Relaxed structures: InZrCN

The outermost plane of In on both faces of a (110) film of InZrCN was replaced by Al, Ga or Tl. The film has 16 atoms in its cell. They relaxed, at the in-plane lattice that an earlier step gave it.

A (110) film of InZrCN, about 9 Å thick (on the ordered crystal's own axes), relaxed in PBE (Quantum ESPRESSO):
16
Lattice="4.9484 0 0 0 4.6265 0 0 0 19.9504" pbc="T T F"
In 2.474 0 6.361
C 2.474 2.313 6.399
N 0 0 6.659
Zr 0 2.313 6.674
N 0 2.313 8.75
Zr 0 0 8.818
In 2.474 2.313 8.763
C 2.474 0 8.886
Zr 0 2.313 11.132
C 2.474 2.313 11.064
N 0 0 11.201
In 2.474 0 11.188
Zr 0 0 13.276
N 0 2.313 13.291
C 2.474 0 13.552
In 2.474 2.313 13.59

A (110) film of InZrCN, about 9 Å thick (on the ordered crystal's own axes), with Al for the outermost In, relaxed in PBE (Quantum ESPRESSO):
16
Lattice="4.9484 0 0 0 4.6265 0 0 0 20.2405" pbc="T T F"
C 2.474 2.313 6.617
N 0 0 6.836
Zr 0 2.313 6.805
Al 2.474 0 6.899
C 2.474 0 8.941
N 0 2.313 8.916
Zr 0 0 8.959
In 2.474 2.313 8.958
N 0 0 11.324
In 2.474 0 11.283
Zr 0 2.313 11.282
C 2.474 2.313 11.3
Al 2.474 2.313 13.342
Zr 0 0 13.435
N 0 2.313 13.405
C 2.474 0 13.623

A (110) film of InZrCN, about 9 Å thick (on the ordered crystal's own axes), with Ga for the outermost In, relaxed in PBE (Quantum ESPRESSO):
16
Lattice="4.9484 0 0 0 4.6265 0 0 0 20.2405" pbc="T T F"
C 2.474 2.313 6.607
N 0 0 6.837
Ga 2.474 0 6.81
Zr 0 2.313 6.793
Zr 0 0 8.936
C 2.474 0 8.946
N 0 2.313 8.897
In 2.474 2.313 8.94
N 0 0 11.343
In 2.474 0 11.301
Zr 0 2.313 11.304
C 2.474 2.313 11.294
Zr 0 0 13.448
N 0 2.313 13.403
Ga 2.474 2.313 13.431
C 2.474 0 13.633

A (110) film of InZrCN, about 9 Å thick (on the ordered crystal's own axes), with Tl for the outermost In, relaxed in PBE (Quantum ESPRESSO):
16
Lattice="4.9484 0 0 0 4.6265 0 0 0 20.2405" pbc="T T F"
Tl 2.474 0 5.768
C 2.474 2.313 6.375
Zr 0 2.313 6.77
N 0 0 6.873
N 0 2.313 8.819
In 2.474 2.313 8.78
Zr 0 0 8.913
C 2.474 0 9.19
C 2.474 2.313 11.051
Zr 0 2.313 11.328
N 0 0 11.421
In 2.474 0 11.461
N 0 2.313 13.368
Zr 0 0 13.47
C 2.474 0 13.865
Tl 2.474 2.313 14.472
